Relaxed structures: BaHfBi2

Biaxial strain was applied to BaHfBi2 in the (0001) plane. Positive strain is tensile. Indices refer to the conventional cell of the ordered crystal (R-3m). The atoms and the rest of the lattice relaxed, so that the only stress is the imposed one.

BaHfBi2 (R-3m), relaxed in optB88-vdW (VASP):
{"group": "R-3m", "cell": {"a": 4.441, "c": 23.903}, "sites": [["Ba", "3a", 0, 0, 0], ["Bi", "6c", 0, 0, 0.2343], ["Hf", "3b", 0, 0, 0.5]]}

BaHfBi2 (R-3m), relaxed in MS-PBEl (VASP):
{"group": "R-3m", "cell": {"a": 4.421, "c": 24.003}, "sites": [["Ba", "3a", 0, 0, 0], ["Bi", "6c", 0, 0, 0.2333], ["Hf", "3b", 0, 0, 0.5]]}

BaHfBi2 (R-3m), relaxed in r2SCAN+SOC (our DFT code):
{"group": "R-3m", "cell": {"a": 4.451, "c": 23.818}, "sites": [["Ba", "3a", 0, 0, 0], ["Bi", "6c", 0, 0, 0.234], ["Hf", "3b", 0, 0, 0.5]]}

BaHfBi2 (R-3m), -2% biaxial strain in the (0001) plane, relaxed in r2SCAN (our DFT code):
{"group": "R-3m", "cell": {"a": 4.368, "c": 24.319}, "sites": [["Ba", "3a", 0, 0, 0], ["Bi", "6c", 0, 0, 0.2343], ["Hf", "3b", 0, 0, 0.5]]}

BaHfBi2 (R-3m), -2% biaxial strain in the (0001) plane, relaxed in PBEsol (our DFT code):
{"group": "R-3m", "cell": {"a": 4.288, "c": 24.22}, "sites": [["Ba", "3a", 0, 0, 0], ["Bi", "6c", 0, 0, 0.2349], ["Hf", "3b", 0, 0, 0.5]]}

BaHfBi2 (R-3m), -2% biaxial strain in the (0001) plane, relaxed in MS-PBEl (VASP):
{"group": "R-3m", "cell": {"a": 4.333, "c": 24.444}, "sites": [["Ba", "3a", 0, 0, 0], ["Bi", "6c", 0, 0, 0.2339], ["Hf", "3b", 0, 0, 0.5]]}

BaHfBi2 (R-3m), -2% biaxial strain in the (0001) plane, relaxed in r2SCAN+SOC (our DFT code):
{"group": "R-3m", "cell": {"a": 4.362, "c": 24.248}, "sites": [["Ba", "3a", 0, 0, 0], ["Bi", "6c", 0, 0, 0.2343], ["Hf", "3b", 0, 0, 0.5]]}

BaHfBi2 (R-3m), -2% biaxial strain in the (0001) plane, relaxed in HSE06 (our DFT code):
{"group": "R-3m", "cell": {"a": 4.356, "c": 24.285}, "sites": [["Ba", "3a", 0, 0, 0], ["Bi", "6c", 0, 0, 0.2344], ["Hf", "3b", 0, 0, 0.5]]}

BaHfBi2 (R-3m), -1% biaxial strain in the (0001) plane, relaxed in r2SCAN (our DFT code):
{"group": "R-3m", "cell": {"a": 4.412, "c": 24.111}, "sites": [["Ba", "3a", 0, 0, 0], ["Bi", "6c", 0, 0, 0.2341], ["Hf", "3b", 0, 0, 0.5]]}

BaHfBi2 (R-3m), -1% biaxial strain in the (0001) plane, relaxed in PBEsol (our DFT code):
{"group": "R-3m", "cell": {"a": 4.332, "c": 23.986}, "sites": [["Ba", "3a", 0, 0, 0], ["Bi", "6c", 0, 0, 0.2347], ["Hf", "3b", 0, 0, 0.5]]}

BaHfBi2 (R-3m), -1% biaxial strain in the (0001) plane, relaxed in MS-PBEl (VASP):
{"group": "R-3m", "cell": {"a": 4.377, "c": 24.224}, "sites": [["Ba", "3a", 0, 0, 0], ["Bi", "6c", 0, 0, 0.2336], ["Hf", "3b", 0, 0, 0.5]]}

BaHfBi2 (R-3m), -1% biaxial strain in the (0001) plane, relaxed in r2SCAN+SOC (our DFT code):
{"group": "R-3m", "cell": {"a": 4.406, "c": 24.031}, "sites": [["Ba", "3a", 0, 0, 0], ["Bi", "6c", 0, 0, 0.2341], ["Hf", "3b", 0, 0, 0.5]]}

BaHfBi2 (R-3m), -1% biaxial strain in the (0001) plane, relaxed in HSE06 (our DFT code):
{"group": "R-3m", "cell": {"a": 4.401, "c": 24.081}, "sites": [["Ba", "3a", 0, 0, 0], ["Bi", "6c", 0, 0, 0.2342], ["Hf", "3b", 0, 0, 0.5]]}

BaHfBi2 (R-3m), +1% biaxial strain in the (0001) plane, relaxed in r2SCAN (our DFT code):
{"group": "R-3m", "cell": {"a": 4.501, "c": 23.681}, "sites": [["Ba", "3a", 0, 0, 0], ["Bi", "6c", 0, 0, 0.2337], ["Hf", "3b", 0, 0, 0.5]]}

BaHfBi2 (R-3m), +1% biaxial strain in the (0001) plane, relaxed in PBEsol (our DFT code):
{"group": "R-3m", "cell": {"a": 4.42, "c": 23.51}, "sites": [["Ba", "3a", 0, 0, 0], ["Bi", "6c", 0, 0, 0.2342], ["Hf", "3b", 0, 0, 0.5]]}

BaHfBi2 (R-3m), +1% biaxial strain in the (0001) plane, relaxed in MS-PBEl (VASP):
{"group": "R-3m", "cell": {"a": 4.466, "c": 23.776}, "sites": [["Ba", "3a", 0, 0, 0], ["Bi", "6c", 0, 0, 0.2331], ["Hf", "3b", 0, 0, 0.5]]}

BaHfBi2 (R-3m), +1% biaxial strain in the (0001) plane, relaxed in r2SCAN+SOC (our DFT code):
{"group": "R-3m", "cell": {"a": 4.495, "c": 23.606}, "sites": [["Ba", "3a", 0, 0, 0], ["Bi", "6c", 0, 0, 0.2338], ["Hf", "3b", 0, 0, 0.5]]}

BaHfBi2 (R-3m), +1% biaxial strain in the (0001) plane, relaxed in HSE06 (our DFT code):
{"group": "R-3m", "cell": {"a": 4.49, "c": 23.673}, "sites": [["Ba", "3a", 0, 0, 0], ["Bi", "6c", 0, 0, 0.2338], ["Hf", "3b", 0, 0, 0.5]]}

BaHfBi2 (R-3m), +2% biaxial strain in the (0001) plane, relaxed in r2SCAN (our DFT code):
{"group": "R-3m", "cell": {"a": 4.546, "c": 23.463}, "sites": [["Ba", "3a", 0, 0, 0], ["Bi", "6c", 0, 0, 0.2335], ["Hf", "3b", 0, 0, 0.5]]}

BaHfBi2 (R-3m), +2% biaxial strain in the (0001) plane, relaxed in PBEsol (our DFT code):
{"group": "R-3m", "cell": {"a": 4.463, "c": 23.256}, "sites": [["Ba", "3a", 0, 0, 0], ["Bi", "6c", 0, 0, 0.234], ["Hf", "3b", 0, 0, 0.5]]}

BaHfBi2 (R-3m), +2% biaxial strain in the (0001) plane, relaxed in optB88-vdW (VASP):
{"group": "R-3m", "cell": {"a": 4.53, "c": 23.42}, "sites": [["Ba", "3a", 0, 0, 0], ["Bi", "6c", 0, 0, 0.234], ["Hf", "3b", 0, 0, 0.5]]}

BaHfBi2 (R-3m), +2% biaxial strain in the (0001) plane, relaxed in MS-PBEl (VASP):
{"group": "R-3m", "cell": {"a": 4.51, "c": 23.54}, "sites": [["Ba", "3a", 0, 0, 0], ["Bi", "6c", 0, 0, 0.2328], ["Hf", "3b", 0, 0, 0.5]]}

BaHfBi2 (R-3m), +2% biaxial strain in the (0001) plane, relaxed in r2SCAN+SOC (our DFT code):
{"group": "R-3m", "cell": {"a": 4.54, "c": 23.394}, "sites": [["Ba", "3a", 0, 0, 0], ["Bi", "6c", 0, 0, 0.2336], ["Hf", "3b", 0, 0, 0.5]]}

BaHfBi2 (R-3m), +2% biaxial strain in the (0001) plane, relaxed in HSE06 (our DFT code):
{"group": "R-3m", "cell": {"a": 4.534, "c": 23.467}, "sites": [["Ba", "3a", 0, 0, 0], ["Bi", "6c", 0, 0, 0.2336], ["Hf", "3b", 0, 0, 0.5]]}

BaHfBi2 (R-3m), +2% biaxial strain in the (0001) plane, other dimensions held, relaxed in r2SCAN (our DFT code):
{"group": "R-3m", "cell": {"a": 4.546, "c": 23.897}, "sites": [["Ba", "3a", 0, 0, 0], ["Bi", "6c", 0, 0, 0.2331], ["Hf", "3b", 0, 0, 0.5]]}

BaHfBi2 (R-3m), +2% biaxial strain in the (0001) plane, other dimensions held, relaxed in PBEsol (our DFT code):
{"group": "R-3m", "cell": {"a": 4.463, "c": 23.753}, "sites": [["Ba", "3a", 0, 0, 0], ["Bi", "6c", 0, 0, 0.2336], ["Hf", "3b", 0, 0, 0.5]]}

BaHfBi2 (R-3m), +2% biaxial strain in the (0001) plane, other dimensions held, relaxed in MS-PBEl (VASP):
{"group": "R-3m", "cell": {"a": 4.51, "c": 24.003}, "sites": [["Ba", "3a", 0, 0, 0], ["Bi", "6c", 0, 0, 0.2325], ["Hf", "3b", 0, 0, 0.5]]}

BaHfBi2 (R-3m), +2% biaxial strain in the (0001) plane, other dimensions held, relaxed in r2SCAN+SOC (our DFT code):
{"group": "R-3m", "cell": {"a": 4.54, "c": 23.817}, "sites": [["Ba", "3a", 0, 0, 0], ["Bi", "6c", 0, 0, 0.2333], ["Hf", "3b", 0, 0, 0.5]]}

BaHfBi2 (R-3m), +2% biaxial strain in the (0001) plane, other dimensions held, relaxed in HSE06 (our DFT code):
{"group": "R-3m", "cell": {"a": 4.534, "c": 23.871}, "sites": [["Ba", "3a", 0, 0, 0], ["Bi", "6c", 0, 0, 0.2333], ["Hf", "3b", 0, 0, 0.5]]}
